Relaxed structures: NiAuSn4

Films of NiAuSn4 with (101) faces were cut to different thicknesses. Each has the bulk's composition, and bare surfaces. Indices refer to the conventional cell of the ordered crystal (P4/mmm). On the cubic axes of the simpler crystal in which Ni and Au aren't told apart, (101) is of the type {111}. The in-plane lattice was held at the bulk's, and all atoms relaxed.

The (101) surface of NiAuSn4 (P4/mmm), 3.7 Å film, relaxed in r2SCAN:
6
Lattice="8.0357 0 0 0 4.5322 0 0 0 14.989" pbc="T T F"
Sn 4.329 2.266 6.539
Sn 7.971 0 6.793
Ni 5.474 0 7.495
Au 1.456 2.266 7.495
Sn 2.976 0 8.196
Sn 6.619 2.266 8.45

The (101) surface of NiAuSn4 (P4/mmm), 3.7 Å film, relaxed in PBEsol:
6
Lattice="7.9867 0 0 0 4.5091 0 0 0 14.989" pbc="T T F"
Sn 4.298 2.255 6.544
Sn 7.928 0 6.801
Ni 5.44 0 7.495
Au 1.447 2.255 7.495
Sn 2.953 0 8.188
Sn 6.583 2.255 8.445

The (101) surface of NiAuSn4 (P4/mmm), 7.4 Å film, relaxed in r2SCAN:
12
Lattice="8.0357 0 0 0 4.5322 0 0 0 18.711" pbc="T T F"
Sn 7.98 0 6.516
Sn 4.245 2.266 6.516
Au 1.423 2.266 7.609
Ni 5.494 0 7.734
Sn 6.7 2.266 8.245
Sn 2.953 0 8.314
Sn 5.433 0 10.397
Sn 1.685 2.266 10.466
Ni 2.891 0 10.978
Au 6.962 2.266 11.102
Sn 0.405 0 12.195
Sn 4.14 2.266 12.195

The (101) surface of NiAuSn4 (P4/mmm), 7.4 Å film, relaxed in PBEsol:
12
Lattice="7.9867 0 0 0 4.5091 0 0 0 18.711" pbc="T T F"
Sn 7.936 0 6.538
Sn 4.259 2.255 6.544
Au 1.437 2.255 7.567
Ni 5.483 0 7.742
Sn 2.944 0 8.318
Sn 6.687 2.255 8.3
Sn 5.39 0 10.394
Sn 1.647 2.255 10.411
Ni 2.851 0 10.969
Au 6.897 2.255 11.144
Sn 0.398 0 12.173
Sn 4.076 2.255 12.167

The (101) surface of NiAuSn4 (P4/mmm), 11.2 Å film, relaxed in r2SCAN:
18
Lattice="8.0357 0 0 0 4.5322 0 0 0 22.4331" pbc="T T F"
Sn 7.948 0 6.471
Sn 4.284 2.266 6.536
Au 1.416 2.266 7.527
Ni 5.49 0 7.693
Sn 2.936 0 8.345
Sn 6.735 2.266 8.32
Sn 5.43 0 10.29
Sn 1.678 2.266 10.358
Ni 2.912 0 11.217
Au 6.929 2.266 11.217
Sn 0.393 0 12.143
Sn 4.145 2.266 12.075
Sn 2.887 0 14.089
Sn 7.124 2.266 14.113
Ni 0.333 0 14.74
Au 4.407 2.266 14.906
Sn 1.539 2.266 15.897
Sn 5.911 0 15.962

The (101) surface of NiAuSn4 (P4/mmm), 11.2 Å film, relaxed in PBEsol:
18
Lattice="7.9867 0 0 0 4.5091 0 0 0 22.4331" pbc="T T F"
Sn 7.903 0 6.507
Sn 4.273 2.255 6.578
Au 1.425 2.255 7.511
Ni 5.462 0 7.697
Sn 2.917 0 8.375
Sn 6.713 2.255 8.359
Sn 5.398 0 10.293
Sn 1.667 2.255 10.35
Ni 2.894 0 11.217
Au 6.887 2.255 11.217
Sn 0.39 0 12.14
Sn 4.121 2.255 12.083
Sn 2.87 0 14.058
Sn 7.062 2.255 14.074
Ni 0.326 0 14.736
Au 4.363 2.255 14.922
Sn 5.871 0 15.926
Sn 1.515 2.255 15.855

The (101) surface of NiAuSn4 (P4/mmm), 14.9 Å film, relaxed in r2SCAN:
24
Lattice="8.0357 0 0 0 4.5322 0 0 0 26.1551" pbc="T T F"
Sn 7.938 0 6.449
Sn 4.281 2.266 6.514
Au 1.434 2.266 7.509
Ni 5.497 0 7.678
Sn 6.747 2.266 8.301
Sn 2.936 0 8.351
Sn 5.427 0 10.268
Sn 1.702 2.266 10.361
Au 6.948 2.266 11.143
Ni 2.907 0 11.209
Sn 4.194 2.266 12.126
Sn 0.368 0 12.194
Sn 2.893 0 13.961
Sn 7.103 2.266 14.029
Ni 0.354 0 14.947
Au 4.349 2.266 15.012
Sn 1.56 2.266 15.794
Sn 5.87 0 15.887
Sn 0.325 0 17.805
Sn 4.55 2.266 17.854
Ni 5.8 0 18.477
Au 1.827 2.266 18.646
Sn 7.016 2.266 19.641
Sn 3.359 0 19.706

The (101) surface of NiAuSn4 (P4/mmm), 14.9 Å film, relaxed in PBEsol:
24
Lattice="7.9867 0 0 0 4.5091 0 0 0 26.1551" pbc="T T F"
Sn 7.897 0 6.488
Sn 4.278 2.255 6.573
Au 1.446 2.255 7.481
Ni 5.482 0 7.697
Sn 2.922 0 8.383
Sn 6.732 2.255 8.361
Sn 5.391 0 10.286
Sn 1.665 2.255 10.34
Ni 2.868 0 11.195
Au 6.894 2.255 11.191
Sn 4.145 2.255 12.11
Sn 0.362 0 12.216
Sn 2.879 0 13.939
Sn 7.083 2.255 14.045
Ni 0.374 0 14.96
Au 4.334 2.255 14.964
Sn 1.576 2.255 15.815
Sn 5.837 0 15.869
Sn 0.32 0 17.772
Sn 4.496 2.255 17.794
Ni 5.746 0 18.458
Au 1.795 2.255 18.674
Sn 6.95 2.255 19.582
Sn 3.331 0 19.667
